TiNbN2 (Pmma)

This crystal was modelled from TaNbN2 (Pmma; itself made from NbN by substitution) by replacing Ta by Ti.

r2SCAN: meta-GGA DFT (our DFT code), gave the structure
HSE06: hybrid DFT (our DFT code), relaxed for itself
PBEsol: plane-wave DFT (our DFT code), relaxed for itself

Computing times, on virtual CPUs of a shared AMD EPYC server
Method | k-points | One run
r2SCAN (our DFT code) | 7×13×8 | 56 s on 1 CPU
PBEsol (our DFT code) | 7×13×8 | 34 s on 1 CPU
MS-B86bl (VASP) | 7×13×8 | not given
SCAN (VASP) | 7×13×8 | not given
HSE06 (our DFT code) | 6×11×7 | 51 s on 4 CPUs
One run is the wall time to compute the 8-atom cell from scratch, at fixed geometry with those k-points, plus any analysis of its bands, orbitals and charges, which differs between methods.

The resistivity is only the part that phonons cause in a perfect, ordered crystal, by the Boltzmann equation with harmonic phonons and no thermal expansion. In tests, half of 74 compounds measured 1.1 to 2 times r2SCAN's value, or 1.2 to 2.1 times PBEsol's, in part from their defects. A quarter measured more, carbides often several times as much, and a few about a third less than was computed. The mean over directions is the inverse of the mean conductivity, and is near a polycrystal's value. HSE06 tends to make a metal's bands too wide and its moments too large, so a GGA is often nearer to measurement.

The crystal is orthorhombic (Pmma). Its primitive cell in POSCAR format:
TiNbN2
1.0
5.344 0 0
0 2.9553 0
0 0 5.112
N Nb Ti
4 2 2
Direct
0.5 0 0
0 0 0
0.5 0.5 0.5
0 0.5 0.5
0.75 0.5 0.8294
0.25 0.5 0.1706
0.75 0 0.336
0.25 0 0.664

Property | r2SCAN | HSE06 | PBEsol
Formation energy (eV/atom) | −1.556 | −1.477 | −1.566
Volume per atom (Å³) | 10.09 | 9.90 | 9.89
Resistivity from phonons at 300 K (mean over directions), in μΩ cm | 33.9 | n/a | 24.1
Bulk modulus (GPa) | n/a | n/a | 318

It has no band gap in r2SCAN, and the states at the Fermi level are mainly Ti d and Nb d. It has none in HSE06 either.

A sample of this composition has been made, with a cell that fits Fm-3m (Bower et al., 2020).

At 0 K, r2SCAN finds no imaginary vibration in a supercell of 128 atoms.